Trigonal NaLiIn2Te2 from first principles

NaLiIn2Te2 was modelled from NaLiAu2Te2 (P-3m1; itself made from NaAuTe by substitution) by replacing Au by In.

GPAW relaxed the cell in PBE, with GPAW's PBE PAW data sets, plane waves to 550 eV, Gaussian smearing of 0.1 eV. A copy was also relaxed with the machine-learned potential PET-OMat-S.

Computing times, on virtual CPUs of a shared server
Method | k-points | One run
PBE (GPAW) | 9×9×5 | 2.2 min on 2 CPUs
PET-OMat-S | n/a | under 1 s on 1 CPU
One run is the wall time to compute the 6-atom cell from scratch, at fixed geometry with those k-points, plus any analysis of its bands, orbitals and charges, which differs between methods.

The cell's proportions changed by 39% as it relaxed. A machine-learned potential finds that this structure, once disturbed, distorts and gains at least 140 meV per atom.

Trigonal, P-3m1 (No. 164), with a = 5.477 Å, c = 6.970 Å
Li 1b (0, 0, 1/2)
Na 1a (0, 0, 0)
Te 2d (2/3, 1/3, 0.259)
In 2d (1/3, 2/3, 0.266)

At 0 K, PET-OMat-S finds it unstable against strain.

Property | PBE | PET-OMat-S
Formation energy (eV/atom) | −0.358 | −0.390
Volume per atom (Å³) | 30.18 | 29.73

It has no band gap in PBE.